Relaxed structures from a DFT study of F on P's site in InP (F-43m); F relaxed off the site

They can include metastable forms, forms that only their symmetry keeps from distorting, and reference structures, such as a clean host or a free molecule. Many lattices were held, and may come from another functional.

A supercell with the defect (1 F, 32 In and 31 P atoms, charge +2), relaxed in r2SCAN:
64
Lattice="0 11.8937 0 -11.8937 0 0 0 0 11.8937" pbc="T T T"
In -11.883 5.993 0.013
In -11.864 11.777 0.025
In -5.913 11.885 0.008
P -7.43 10.397 1.443
F -10.379 0.796 1.467
P -4.46 1.492 1.486
P -7.412 4.488 1.52
P -1.508 4.489 1.452
P -10.406 7.463 1.486
P -4.457 7.46 1.485
P -1.482 10.403 1.529
In -8.94 11.775 2.948
In -5.941 2.951 2.982
In -8.933 5.994 2.963
In -3.015 5.964 2.989
In -5.956 8.927 2.983
In -0.026 8.884 3.001
In -3.008 11.887 2.968
In -0.274 3.234 3.248
P -7.505 1.476 4.386
P -1.516 1.449 4.49
P -10.372 4.489 4.482
P -4.474 4.45 4.463
P -7.433 7.437 4.459
P -1.506 7.416 4.481
P -10.447 10.402 4.457
P -4.467 10.409 4.462
In -5.979 -0.001 5.915
In -5.949 5.951 5.95
In -8.913 8.93 5.937
In -8.915 2.949 5.955
In -3.007 2.98 5.981
In -0.015 5.964 5.989
In -2.986 8.923 5.96
In -11.887 11.886 5.982
P -10.406 1.492 7.433
P -4.459 1.454 7.434
P -7.431 4.448 7.419
P -1.489 4.45 7.447
P -4.459 7.43 7.433
P -10.405 7.46 7.433
P -7.429 10.409 7.424
P -1.488 10.409 7.441
In -5.917 2.978 8.891
In -0.008 2.95 8.915
In -8.908 5.963 8.882
In -2.976 5.951 8.922
In -5.935 8.923 8.91
In -0.009 8.928 8.931
In -8.927 11.885 8.887
In -2.94 -0.001 8.955
P -7.403 1.447 10.377
P -4.445 4.448 10.404
P -10.44 4.487 10.386
P -7.411 7.415 10.385
P -1.485 7.436 10.407
P -10.362 10.398 10.405
P -4.449 10.409 10.403
P -1.41 1.476 10.481
In -8.653 3.226 11.628
In -2.98 2.949 11.889
In -5.907 5.963 11.882
In -8.894 8.883 11.869
In -2.962 8.931 11.888

A supercell with the defect (1 F, 108 In and 107 P atoms, charge +2), relaxed in r2SCAN:
216
Lattice="0 17.8406 0 -17.8406 0 0 0 0 17.8406" pbc="T T T"
In -2.995 2.947 0.001
In -17.829 6.004 0.012
In -5.942 11.899 -0.001
In -2.97 14.865 -0.001
In -17.809 17.716 0.016
In -11.846 17.833 0.007
F -16.302 0.789 1.444
P -13.374 16.335 1.439
P -10.386 1.487 1.483
P -4.48 1.488 1.491
P -13.36 4.486 1.52
P -7.434 4.463 1.487
P -1.511 4.491 1.454
P -10.396 7.445 1.494
P -4.473 7.446 1.477
P -16.354 7.476 1.487
P -13.374 10.41 1.487
P -7.433 10.415 1.486
P -1.493 10.41 1.487
P -16.354 13.368 1.487
P -10.408 13.383 1.482
P -4.455 13.387 1.491
P -7.433 16.349 1.487
P -1.48 16.347 1.532
In -14.878 17.714 2.947
In -11.869 2.948 2.974
In -5.962 2.979 2.983
In -8.921 5.942 2.976
In -14.879 6.004 2.962
In -3.013 5.987 2.989
In -11.891 8.928 2.977
In -5.962 8.925 2.98
In -0.015 8.944 2.988
In -14.864 11.886 2.976
In -8.923 11.897 2.976
In -2.988 11.884 2.976
In -0.015 14.812 2.99
In -11.889 14.858 2.976
In -5.953 14.861 2.976
In -8.91 17.832 2.978
In -3.019 17.834 2.966
In -0.284 3.245 3.257
P -13.461 1.485 4.378
P -1.522 1.448 4.495
P -7.437 1.486 4.464
P -16.321 4.492 4.484
P -10.415 4.452 4.458
P -4.466 4.462 4.464
P -13.377 7.436 4.464
P -7.442 7.43 4.463
P -1.492 7.441 4.466
P -16.354 10.41 4.467
P -10.408 10.411 4.462
P -4.471 10.404 4.465
P -13.385 13.383 4.456
P -7.44 13.384 4.463
P -1.503 13.357 4.477
P -16.398 16.345 4.456
P -4.467 16.347 4.468
P -10.418 16.36 4.453
In -11.934 0.001 5.907
In -11.892 5.943 5.949
In -14.864 8.929 5.949
In -8.924 8.923 5.95
In -11.894 11.898 5.948
In -14.866 14.864 5.946
In -8.928 14.871 5.948
In -14.868 2.948 5.969
In -8.926 2.969 5.951
In -3.016 2.986 5.989
In -5.958 5.951 5.957
In -0.016 5.987 5.986
In -2.987 8.928 5.96
In -5.956 11.896 5.953
In -0.003 11.884 5.962
In -2.981 14.858 5.955
In -17.833 17.834 5.992
In -5.957 17.836 5.95
P -10.436 1.478 7.405
P -4.476 1.475 7.449
P -13.383 4.451 7.425
P -7.441 4.456 7.435
P -1.49 4.462 7.439
P -16.345 7.446 7.446
P -10.41 7.431 7.431
P -4.466 7.432 7.44
P -13.38 10.411 7.433
P -7.438 10.406 7.436
P -1.492 10.404 7.445
P -16.358 13.386 7.429
P -10.409 13.383 7.432
P -4.467 13.379 7.44
P -1.495 16.347 7.44
P -13.389 16.36 7.423
P -7.44 16.353 7.435
P -16.358 1.488 7.454
In -8.933 0.001 8.908
In -11.891 2.969 8.915
In -5.958 2.976 8.932
In -0.01 2.979 8.936
In -14.864 5.941 8.92
In -8.922 5.95 8.921
In -2.983 5.951 8.932
In -11.892 8.923 8.917
In -5.952 8.923 8.925
In -0.006 8.925 8.935
In -14.866 11.899 8.916
In -8.922 11.896 8.92
In -2.979 11.896 8.929
In -11.894 14.871 8.912
In -5.952 14.868 8.926
In -0.003 14.861 8.926
In -14.863 17.833 8.931
In -2.977 17.836 8.931
P -13.377 1.486 10.404
P -7.434 1.476 10.408
P -1.491 1.486 10.41
P -16.354 4.463 10.407
P -10.407 4.455 10.402
P -4.461 4.456 10.414
P -13.378 7.429 10.399
P -7.435 7.431 10.408
P -1.489 7.43 10.415
P -16.354 10.415 10.407
P -10.406 10.406 10.404
P -4.462 10.406 10.411
P -13.378 13.384 10.4
P -7.434 13.379 10.407
P -1.49 13.384 10.414
P -16.355 16.35 10.407
P -10.407 16.353 10.401
P -4.461 16.353 10.413
In -5.935 0.001 11.907
In -14.859 2.979 11.879
In -8.911 2.976 11.884
In -2.977 2.969 11.9
In -5.947 5.95 11.896
In -0.003 5.942 11.895
In -11.886 5.951 11.884
In -14.861 8.924 11.879
In -8.917 8.923 11.89
In -2.977 8.923 11.898
In -11.889 11.896 11.886
In -5.947 11.896 11.895
In -0.002 11.897 11.897
In -14.865 14.861 11.887
In -8.916 14.869 11.889
In -2.975 14.871 11.902
In -11.89 17.836 11.883
In -0.005 17.833 11.883
P -16.35 1.488 13.361
P -10.393 1.476 13.367
P -4.431 1.477 13.41
P -13.378 4.462 13.376
P -7.428 4.455 13.381
P -1.485 4.452 13.389
P -16.362 7.444 13.37
P -10.402 7.431 13.375
P -4.457 7.431 13.384
P -13.375 10.403 13.369
P -7.43 10.406 13.379
P -1.489 10.411 13.382
P -16.35 13.383 13.382
P -10.401 13.379 13.374
P -4.458 13.383 13.383
P -13.371 16.346 13.372
P -7.427 16.353 13.38
P -1.479 16.36 13.391
In 0.001 2.949 14.845
In -11.854 2.986 14.827
In -14.853 5.982 14.833
In -14.873 17.832 14.82
In -2.932 0.001 14.909
In -5.941 2.968 14.864
In -2.975 5.943 14.866
In -8.911 5.951 14.859
In -11.881 8.926 14.854
In -5.944 8.923 14.865
In -0.003 8.928 14.864
In -14.864 11.883 14.852
In -8.912 11.896 14.862
In -2.975 11.898 14.867
In -11.886 14.858 14.86
In -5.938 14.871 14.867
In -0.002 14.86 14.864
In -8.91 17.836 14.864
P -13.345 1.445 16.319
P -16.386 4.486 16.335
P -13.376 7.44 16.349
P -16.354 10.41 16.347
P -10.396 10.403 16.348
P -13.363 13.354 16.337
P -16.305 16.336 16.349
P -10.399 16.346 16.345
P -7.431 1.486 16.35
P -1.402 1.484 16.437
P -10.403 4.462 16.352
P -4.451 4.451 16.357
P -7.426 7.429 16.352
P -1.49 7.435 16.35
P -4.459 10.411 16.353
P -7.426 13.384 16.351
P -1.482 13.383 16.358
P -4.448 16.36 16.363
In -14.595 3.224 17.571
In -8.906 2.979 17.832
In -5.946 5.941 17.837
In -11.859 5.983 17.826
In -14.853 8.944 17.826
In -8.905 8.924 17.834
In -2.976 8.929 17.837
In -11.878 11.883 17.838
In -0.003 11.886 17.838
In -14.85 14.808 17.825
In -8.913 14.861 17.839
In -5.958 17.833 17.837

A supercell with the defect (1 F, 32 In and 31 P atoms, charge +2), relaxed in HSE06 with r2SCAN's correction to the forces for the k-mesh:
64
Lattice="0 11.8446 0 -11.8446 0 0 0 0 11.8446" pbc="T T T"
In -11.833 5.969 0.013
In -11.835 11.712 0.013
In -5.889 11.838 0.008
P -1.502 4.472 1.448
P -7.399 10.353 1.437
F -10.369 0.768 1.48
P -4.44 1.486 1.48
P -7.377 4.474 1.513
P -10.363 7.431 1.48
P -4.44 7.428 1.48
P -1.483 10.351 1.523
In -8.899 11.714 2.948
In -5.917 2.938 2.967
In -3.003 5.941 2.977
In -8.895 5.97 2.95
In -0.026 8.845 2.989
In -5.929 8.89 2.97
In -2.993 11.838 2.955
In -0.286 3.236 3.25
P -7.473 1.47 4.369
P -4.455 4.43 4.444
P -7.401 7.407 4.441
P -10.405 10.352 4.444
P -4.448 10.367 4.443
P -1.51 1.443 4.474
P -10.329 4.474 4.465
P -1.501 7.385 4.463
In -5.954 -0.001 5.891
In -8.878 2.938 5.93
In -5.922 5.926 5.924
In -8.875 8.89 5.917
In -2.973 8.888 5.935
In -2.995 2.966 5.957
In -0.014 5.942 5.966
In -11.836 11.837 5.958
P -4.439 1.447 7.401
P -10.361 1.485 7.403
P -7.398 4.431 7.388
P -1.481 4.43 7.417
P -10.362 7.428 7.402
P -4.44 7.4 7.402
P -7.399 10.367 7.394
P -1.481 10.366 7.411
In -5.887 2.966 8.85
In -8.869 5.942 8.843
In -0.004 2.938 8.878
In -2.962 5.926 8.883
In -5.911 8.888 8.873
In -0.008 8.889 8.892
In -8.889 11.838 8.853
In -2.93 11.843 8.916
P -7.367 1.445 10.331
P -10.394 4.473 10.34
P -7.38 7.386 10.342
P -1.408 1.47 10.433
P -4.426 4.431 10.361
P -1.479 7.405 10.364
P -10.32 10.353 10.36
P -4.431 10.366 10.361
In -8.594 3.238 11.558
In -2.967 2.938 11.84
In -5.88 5.943 11.831
In -8.859 8.847 11.82
In -2.954 8.889 11.838

A supercell with the defect (1 F, 32 In and 31 P atoms, charge +2), relaxed in PBEsol with r2SCAN's correction to the forces for the k-mesh:
64
Lattice="0 11.8636 0 -11.8636 0 0 0 0 11.8636" pbc="T T T"
In -11.851 5.98 0.015
In -11.836 11.746 0.028
In -5.894 11.856 0.009
P -1.505 4.48 1.446
P -7.411 10.371 1.436
F -10.376 0.817 1.479
P -4.446 1.49 1.483
P -7.389 4.481 1.519
P -10.379 7.449 1.482
P -4.447 7.442 1.481
P -1.483 10.371 1.528
In -8.925 11.746 2.939
In -5.926 2.943 2.974
In -3.007 5.946 2.98
In -8.911 5.982 2.954
In -5.942 8.906 2.974
In -0.03 8.858 2.997
In -3.002 11.855 2.961
In -0.275 3.225 3.243
P -7.487 1.472 4.373
P -7.412 7.418 4.448
P -10.425 10.371 4.449
P -1.515 1.438 4.483
P -4.462 4.437 4.452
P -10.341 4.481 4.472
P -1.506 7.393 4.472
P -4.457 10.381 4.453
In -5.968 0.002 5.897
In -8.889 2.942 5.939
In -5.931 5.935 5.934
In -8.89 8.906 5.922
In -2.979 8.901 5.946
In -2.998 2.97 5.964
In -0.013 5.946 5.973
In -11.856 11.855 5.97
P -4.448 1.447 7.414
P -10.378 1.49 7.414
P -7.409 4.437 7.4
P -1.484 4.437 7.428
P -10.379 7.441 7.414
P -4.447 7.41 7.415
P -7.409 10.382 7.404
P -1.485 10.381 7.424
In -2.931 0.001 8.934
In -0.007 2.943 8.893
In -5.901 2.97 8.867
In -8.885 5.946 8.858
In -2.967 5.933 8.898
In -5.92 8.902 8.887
In -0.009 8.905 8.909
In -8.904 11.856 8.863
P -7.379 1.44 10.347
P -4.433 4.437 10.376
P -10.416 4.48 10.356
P -7.39 7.394 10.355
P -1.482 7.416 10.38
P -10.334 10.371 10.377
P -4.437 10.382 10.376
P -1.407 1.472 10.453
In -8.626 3.222 11.594
In -5.892 5.947 11.85
In -8.869 8.858 11.835
In -2.971 2.942 11.857
In -2.955 8.907 11.856
